Relaxed structures: GeSi3O8

In GeSi3O8, one Si atom in 6 (site 1 of 2) was replaced by Al, Ga or Sb. All runs used one cell of 24 atoms, in which the atoms and the lattice relaxed.

Al substituting for Si (site 1 of 2) in GeSi3O8 (Cmmm), 1 in 6, relaxed in PBEsol (Quantum ESPRESSO):
24
Lattice="6.0466 0 0 0 -6.0392 0 -3.0233 3.0196 -5.507" pbc="T T T"
Si 3.023 -3.02 -5.487
O 3.023 -1.162 -5.499
O 3.023 1.162 -5.499
O -1.853 -3.02 -4.203
O 1.853 -3.02 -4.203
O -1.192 0 -4.199
O 1.192 0 -4.199
Al 0 -3.02 -4.144
Si 3.023 0 -4.149
Ge 3.023 -3.02 -2.776
O 3.023 -1.115 -2.761
O 3.023 1.115 -2.761
O 0 -4.177 -2.672
O 0 -1.862 -2.672
Ge 0 0 -2.734
Si 0 -3.02 -1.359
Si 3.023 0 -1.352
O 1.819 -3.02 -1.329
O 4.227 -3.02 -1.329
O 1.203 0 -1.288
O 4.843 0 -1.288
O 3.023 -4.822 -0.079
O 3.023 -1.217 -0.079
Si 3.023 -3.02 -0.024

Ga substituting for Si (site 1 of 2) in GeSi3O8 (Cmmm), 1 in 6, relaxed in PBEsol (Quantum ESPRESSO):
24
Lattice="6.0836 0 0 0 -6.0623 0 -3.0418 3.0312 -5.5408" pbc="T T T"
Si 3.042 -3.031 -5.526
O 3.042 -1.161 -5.526
O 3.042 1.161 -5.526
O -1.894 -3.031 -4.229
Ga 0 -3.031 -4.17
O 1.894 -3.031 -4.229
O -1.191 0 -4.224
O 1.191 0 -4.224
Si 3.042 0 -4.175
Ge 3.042 -3.031 -2.787
O 3.042 -1.115 -2.785
O 3.042 1.115 -2.785
Ge 0 0 -2.746
O 0 -4.21 -2.634
O 0 -1.852 -2.634
Si 3.042 0 -1.38
Si 0 -3.031 -1.345
O 1.83 -3.031 -1.34
O 4.253 -3.031 -1.34
O 1.21 0 -1.292
O 4.874 0 -1.292
O 3.042 -4.82 -0.135
O 3.042 -1.242 -0.135
Si 3.042 -3.031 -0.032
